Computed properties of Mg2Rh (C2/c)

The starting structure is a calculated one from the Alexandria database (agm002286590).

Method
r2SCAN: meta-GGA DFT (our DFT code), gave the structure
HSE06: hybrid DFT (our DFT code), relaxed for itself

Computing times, on virtual CPUs of a shared AMD EPYC server
Method | k-points | One run
r2SCAN (our DFT code) | 9×9×7 | 82 s on 1 CPU
r2SCAN+SOC (our DFT code) | 9×9×7 | 72 s on 2 CPUs
mBEEF (VASP) | 9×9×7 | not given
HISS (our DFT code) | 7×7×6 | 36 s on 4 CPUs
HSE06 (our DFT code) | 7×7×6 | 38 s on 4 CPUs
One run is the wall time to compute the 6-atom cell from scratch, at fixed geometry with those k-points, plus any analysis of its bands, orbitals and charges, which differs between methods.

The plasma energy is the unscreened one, from the bands' slopes on the Fermi surface, which was sampled on a fine grid of its own, and not on the k-mesh. It is not the plasmon's energy, which is shifted by transitions between bands. Among metals that have been measured, Drude fits to optical data mostly come within 10% of such values for simple and noble metals. They are up to about 40% lower for transition metals and their compounds, and lower still for strongly correlated ones. The mean over directions is a root mean square. The resistivity is only the part that phonons cause in a perfect, ordered crystal, by the Boltzmann equation with harmonic phonons and no thermal expansion. In tests, half of 74 compounds measured 1.1 to 2 times r2SCAN's value, or 1.2 to 2.1 times PBEsol's, in part from their defects. A quarter measured more, carbides often several times as much, and a few about a third less than was computed. The mean over directions is the inverse of the mean conductivity, and is near a polycrystal's value. HSE06 tends to make a metal's bands too wide and its moments too large, so a GGA is often nearer to measurement.

Structure
The crystal is monoclinic (C2/c). Its primitive cell in POSCAR format:
Mg2Rh
1.0
4.14 -2.4752 -0.2814
4.14 2.4752 -0.2814
-4.0626 0 5.0691
Mg Rh
4 2
Direct
0.045 0.3082 0.7519
0.955 0.6918 0.2481
0.6918 0.955 0.7481
0.3082 0.045 0.2519
0.3607 0.6393 0.75
0.6393 0.3607 0.25

Properties
Property | Method and value
Formation energy (eV/atom) | r2SCAN gives −0.343, HSE06 gives −0.447
Volume per atom (Å³) | r2SCAN gives 16.37, HSE06 gives 16.33
Resistivity from phonons at 300 K (mean over directions), in μΩ cm | r2SCAN gives 14.18
Drude plasma energy (mean over directions), in eV | r2SCAN gives 4.63

It has no band gap in r2SCAN. It has none in HISS or HSE06 either. Local-orbital PBEsol in the program CP2K has no result, as it relaxes the parent to another structure.

Stability
At 0 K, r2SCAN finds no imaginary vibration in a supercell of 192 atoms.